Relaxed structures: InSb

The amount of Ga in InSb was varied, by putting it in place of one In atom (site 1 of 2) in cells of 24 and 12 atoms. In each cell the atoms and the lattice relaxed.

InSb (Cmcm), relaxed in r2SCAN+D4+SOC (our DFT code):
{"group": "Cmcm", "cell": {"a": 6.056, "b": 6.139, "c": 18.216}, "sites": [["In", "4c", 0, 0.0565, 0.75], ["In", "8f", 0, 0.4518, 0.5883], ["Sb", "4c", 0, 0.4476, 0.25], ["Sb", "8f", 0, 0.0485, 0.0765]]}

InSb (Cmcm), relaxed in HISS (our DFT code):
{"group": "Cmcm", "cell": {"a": 6.021, "b": 6.134, "c": 18.307}, "sites": [["In", "4c", 0, 0.0636, 0.75], ["In", "8f", 0, 0.4443, 0.5909], ["Sb", "4c", 0, 0.4396, 0.25], ["Sb", "8f", 0, 0.0551, 0.0747]]}

InSb (Cmcm), relaxed in HSE06 (our DFT code):
{"group": "Cmcm", "cell": {"a": 6.042, "b": 6.221, "c": 17.885}, "sites": [["In", "4c", 0, 0.0538, 0.75], ["In", "8f", 0, 0.4116, 0.589], ["Sb", "4c", 0, 0.4458, 0.25], ["Sb", "8f", 0, 0.0899, 0.0739]]}

Ga substituting for In (site 1 of 2) in InSb (Cmcm), 8.33% Ga, relaxed in r2SCAN (our DFT code) (doubtful: differences from other cells or methods may come from unequal k-meshes, smearings or other settings):
24
Lattice="6.0736 0 0 0 -6.1029 0 -3.0368 3.0515 -18.4328" pbc="T T T"
Sb 3.037 -2.931 -17.084
Sb 0 0.123 -17.01
In 0 -2.928 -16.809
In 3.037 0.121 -16.811
In 3.037 -3.235 -13.855
Sb 0 -3.218 -13.824
In 0 -0.183 -13.795
Sb 3.037 -0.167 -13.825
In 0 -2.93 -10.838
In 3.037 0.123 -10.84
Sb 3.037 -2.929 -10.639
Sb 0 0.12 -10.565
Sb 3.037 -3.258 -7.805
Sb 0 -0.215 -7.716
In 0 -3.271 -7.527
In 3.037 -0.201 -7.532
Sb 0 -2.725 -4.608
In 3.037 -2.697 -4.608
Sb 3.037 0.338 -4.608
Ga 0 0.392 -4.608
In 0 -3.271 -1.689
In 3.037 -0.201 -1.684
Sb 0 -0.215 -1.5
Sb 3.037 -3.258 -1.411

Ga substituting for In (site 1 of 2) in InSb (Cmcm), 8.33% Ga, relaxed in PBEsol (our DFT code) (doubtful: differences from other cells or methods may come from unequal k-meshes, smearings or other settings):
24
Lattice="6.0048 0 0 0 -6.1267 0 -3.0024 3.0634 -17.5409" pbc="T T T"
Sb 3.002 -2.5 -16.276
Sb 0 0.592 -16.198
In 0 -2.465 -16.013
In 3.002 0.571 -16.031
In 3.002 -3.355 -13.19
Sb 0 -3.345 -13.154
Sb 3.002 -0.282 -13.157
In 0 -0.291 -13.121
In 0 -2.492 -10.28
In 3.002 0.599 -10.299
Sb 3.002 -2.472 -10.113
Sb 0 0.563 -10.035
Sb 3.002 -3.654 -7.43
Sb 0 -0.622 -7.326
In 0 -3.714 -7.192
In 3.002 -0.592 -7.219
Sb 0 -2.728 -4.385
In 3.002 -2.702 -4.385
Ga 0 0.359 -4.385
Sb 3.002 0.354 -4.385
In 0 -3.714 -1.578
In 3.002 -0.592 -1.552
Sb 0 -0.622 -1.444
Sb 3.002 -3.654 -1.34

Ga substituting for In (site 1 of 2) in InSb (Cmcm), 8.33% Ga, relaxed in r2SCAN+D4+SOC (our DFT code) (doubtful: differences from other cells or methods may come from unequal k-meshes, smearings or other settings):
24
Lattice="6.048 0 0 0 -6.0766 0 -3.024 3.0383 -18.2876" pbc="T T T"
Sb 3.024 -2.922 -16.943
Sb 0 0.118 -16.86
In 0 -2.917 -16.691
In 3.024 0.118 -16.692
In 3.024 -3.176 -13.757
Sb 0 -3.164 -13.716
In 0 -0.138 -13.675
Sb 3.024 -0.126 -13.715
In 0 -2.92 -10.74
In 3.024 0.121 -10.741
Sb 3.024 -2.92 -10.572
Sb 0 0.116 -10.489
Sb 3.024 -3.252 -7.733
Sb 0 -0.222 -7.632
In 0 -3.269 -7.482
In 3.024 -0.212 -7.486
Sb 0 -2.732 -4.572
In 3.024 -2.699 -4.572
Sb 3.024 0.324 -4.572
Ga 0 0.366 -4.572
In 0 -3.269 -1.662
In 3.024 -0.212 -1.658
Sb 0 -0.222 -1.512
Sb 3.024 -3.252 -1.411

Ga substituting for In (site 1 of 2) in InSb (Cmcm), 8.33% Ga, relaxed in HISS (our DFT code) (doubtful: differences from other cells or methods may come from unequal k-meshes, smearings or other settings):
24
Lattice="6.0244 0 0 0 -6.0769 0 -3.0122 3.0384 -18.3628" pbc="T T T"
Sb 3.012 -2.857 -17.037
Sb 0 0.178 -16.98
In 0 -2.86 -16.724
In 3.012 0.182 -16.728
In 3.012 -3.253 -13.789
Sb 0 -3.238 -13.771
In 0 -0.214 -13.755
Sb 3.012 -0.2 -13.773
In 0 -2.857 -10.816
In 3.012 0.178 -10.82
Sb 3.012 -2.861 -10.564
Sb 0 0.182 -10.507
Sb 3.012 -3.328 -7.785
Sb 0 -0.306 -7.722
In 3.012 -0.285 -7.459
In 0 -3.361 -7.443
Sb 0 -2.596 -4.591
In 3.012 -2.593 -4.591
Sb 3.012 0.442 -4.591
Ga 0 0.465 -4.591
In 0 -3.361 -1.739
In 3.012 -0.285 -1.722
Sb 0 -0.306 -1.46
Sb 3.012 -3.328 -1.396

Ga substituting for In (site 1 of 2) in InSb (Cmcm), 8.33% Ga, relaxed in HSE06 (our DFT code) (doubtful: differences from other cells or methods may come from unequal k-meshes, smearings or other settings):
24
Lattice="6.0437 0 0 0 -6.1209 0 -3.0219 3.0604 -18.2076" pbc="T T T"
Sb 3.022 -2.738 -16.892
Sb 0 0.331 -16.821
In 0 -2.729 -16.581
In 3.022 0.322 -16.588
Sb 0 -3.396 -13.655
In 3.022 -3.411 -13.682
Sb 3.022 -0.335 -13.656
In 0 -0.35 -13.63
In 0 -2.739 -10.723
In 3.022 0.331 -10.73
Sb 3.022 -2.729 -10.491
Sb 0 0.322 -10.42
Sb 3.022 -3.429 -7.726
Sb 0 -0.392 -7.644
In 0 -3.477 -7.393
In 3.022 -0.367 -7.416
Sb 0 -2.602 -4.552
In 3.022 -2.607 -4.552
Ga 0 0.482 -4.552
Sb 3.022 0.451 -4.552
In 0 -3.477 -1.711
In 3.022 -0.367 -1.688
Sb 0 -0.392 -1.459
Sb 3.022 -3.429 -1.378

Ga substituting for In (site 1 of 2) in InSb (Cmcm), 8.33% Ga, relaxed in LDA (SIESTA) (doubtful: differences from other cells or methods may come from unequal k-meshes, smearings or other settings):
24
Lattice="5.9822 0 0 0 -6.0548 0 -2.9911 3.0274 -17.7832" pbc="T T T"
Sb 2.991 -2.758 -16.483
Sb 0 0.281 -16.38
In 0 -2.743 -16.264
In 2.991 0.272 -16.263
In 2.991 -3.308 -13.389
Sb 0 -3.285 -13.34
In 0 -0.281 -13.286
Sb 2.991 -0.258 -13.335
In 0 -2.756 -10.412
In 2.991 0.284 -10.411
Sb 2.991 -2.746 -10.295
Sb 0 0.269 -10.192
Sb 2.991 -3.412 -7.482
Sb 0 -0.405 -7.359
In 0 -3.451 -7.274
In 2.991 -0.387 -7.28
Sb 0 -2.548 -4.446
In 2.991 -2.502 -4.446
Sb 2.991 0.504 -4.446
Ga 0 0.556 -4.446
In 0 -3.451 -1.618
In 2.991 -0.387 -1.611
Sb 0 -0.405 -1.533
Sb 2.991 -3.412 -1.41

Ga substituting for In (site 1 of 2) in InSb (Cmcm), 16.7% Ga, relaxed in r2SCAN (our DFT code):
12
Lattice="3.0038 -3.0604 0 3.0038 3.0604 0 0 0 18.3308" pbc="T T T"
Sb 3.004 -2.813 1.326
In 3.004 0.244 1.608
Sb 3.004 -0.256 4.583
In 3.004 2.78 4.583
In 3.004 0.244 7.558
Sb 3.004 -2.813 7.839
Sb 3.004 2.717 10.641
In 3.004 -0.353 10.894
Ga 3.004 -2.564 13.748
Sb 3.004 0.451 13.748
In 3.004 -0.353 16.602
Sb 3.004 2.717 16.855

Ga substituting for In (site 1 of 2) in InSb (Cmcm), 16.7% Ga, relaxed in PBEsol (our DFT code) (doubtful: it relaxed to a cell whose proportions differ from the given one's by over 8%):
12
Lattice="2.9797 -3.1683 0 2.9797 3.1683 0 0 0 16.563" pbc="T T T"
Sb 2.98 -2.38 1.346
In 2.98 0.762 1.309
Sb 2.98 -0.52 4.141
In 2.98 2.552 4.141
Sb 2.98 -2.38 6.936
In 2.98 0.762 6.972
Sb 2.98 2.43 9.661
In 2.98 -0.829 9.773
Ga 2.98 -2.648 12.422
Sb 2.98 0.65 12.422
In 2.98 -0.829 15.072
Sb 2.98 2.43 15.183

Ga substituting for In (site 1 of 2) in InSb (Cmcm), 16.7% Ga, relaxed in r2SCAN+D4+SOC (our DFT code):
12
Lattice="2.9991 -3.0486 0 2.9991 3.0486 0 0 0 18.0587" pbc="T T T"
Sb 2.999 -2.793 1.319
In 2.999 0.257 1.549
Sb 2.999 -0.252 4.515
In 2.999 2.778 4.515
In 2.999 0.257 7.48
Sb 2.999 -2.793 7.711
Sb 2.999 2.701 10.509
In 2.999 -0.357 10.696
Ga 2.999 -2.587 13.544
Sb 2.999 0.445 13.544
In 2.999 -0.357 16.392
Sb 2.999 2.701 16.579

Ga substituting for In (site 1 of 2) in InSb (Cmcm), 16.7% Ga, relaxed in HISS (our DFT code):
12
Lattice="2.9775 -3.0452 0 2.9775 3.0452 0 0 0 18.2455" pbc="T T T"
Sb 2.978 -2.751 1.3
In 2.978 0.29 1.613
Sb 2.978 -0.273 4.561
In 2.978 2.74 4.561
In 2.978 0.29 7.51
Sb 2.978 -2.751 7.823
Sb 2.978 2.641 10.561
In 2.978 -0.425 10.921
Ga 2.978 -2.57 13.684
Sb 2.978 0.591 13.684
In 2.978 -0.425 16.447
Sb 2.978 2.641 16.807

Ga substituting for In (site 1 of 2) in InSb (Cmcm), 16.7% Ga, relaxed in HSE06 (our DFT code):
12
Lattice="2.9928 -3.083 0 2.9928 3.083 0 0 0 17.8276" pbc="T T T"
Sb 2.993 -2.583 1.26
In 2.993 0.488 1.524
Sb 2.993 -0.222 4.457
In 2.993 2.832 4.457
In 2.993 0.488 7.389
Sb 2.993 -2.583 7.654
Sb 2.993 2.492 10.312
In 2.993 -0.616 10.635
Ga 2.993 -2.717 13.371
Sb 2.993 0.546 13.371
In 2.993 -0.616 16.106
Sb 2.993 2.492 16.429
